PbMgSn2S4 (Cmmm)

This crystal was built from PbSn3Se4 (Cmmm) by replacing 33.3% of the Sn by Mg in an ordered pattern, then replacing Se by S.

We optimised the atoms and lattice with plane-wave r2SCAN in VASP, keeping the symmetry. For comparison we relaxed it with the hybrid HSE06 (VASP) and PBEsol (VASP).

Computing times, on virtual CPUs of a shared AMD EPYC server
Method | k-points | One run
r2SCAN (VASP) | 4×4×6 | 3.4 min on 1 CPU
PBEsol (VASP) | 4×4×6 | 1.9 min on 1 CPU
r2SCAN+rVV10 (VASP) | 4×4×6 | 4.9 min on 1 CPU
TM (VASP) | 4×4×6 | 1.8 min on 2 CPUs
HSE06 (VASP) | 2×2×4 | 1.7 min on 16 CPUs
One run is the wall time to compute the 8-atom cell from scratch, at fixed geometry with those k-points, plus any analysis of its bands, orbitals and charges, which differs between methods. Semilocal runs correct the energies, forces and stresses of HSE06 (VASP) for a coarse k-mesh, and a single run's time leaves them out.

The formation energy's elemental references include the S8 molecule.

data_PbMgSn2S4
_symmetry_space_group_name_H-M 'Cmmm'
_symmetry_Int_Tables_number 65
_cell_length_a 8.141
_cell_length_b 11.417
_cell_length_c 4.006
_cell_angle_alpha 90
_cell_angle_beta 90
_cell_angle_gamma 90
loop_
_atom_site_label
_atom_site_fract_x
_atom_site_fract_y
_atom_site_fract_z
S1 0.2759 0 0.5
S2 0 0.2627 0
Mg1 0 0.5 0
Sn1 0.25 0.25 0.5
Pb1 0 0 0

Mg has 6 S at 2.71 Å; Sn has 6 S at 2.86 Å; Pb has 6 S at 3.00 to 3.01 Å.

At 0 K, PBEsol finds no imaginary vibration at the zone centre.

Property | Method and value
Formation energy (eV/atom) | r2SCAN gives −0.740, HSE06 gives −0.644, PBEsol gives −0.698
Volume per atom (Å³) | r2SCAN gives 23.27, HSE06 gives 23.17, PBEsol gives 22.63
Bulk modulus (GPa) | r2SCAN gives 62, PBEsol gives 64
Shear modulus (GPa) | r2SCAN gives 32, PBEsol gives 30
Debye temperature from elasticity (K) | r2SCAN gives 284, PBEsol gives 276
Highest TO phonon at Γ (cm⁻¹) | PBEsol gives 241

It has no band gap in r2SCAN. It has none in HSE06 either.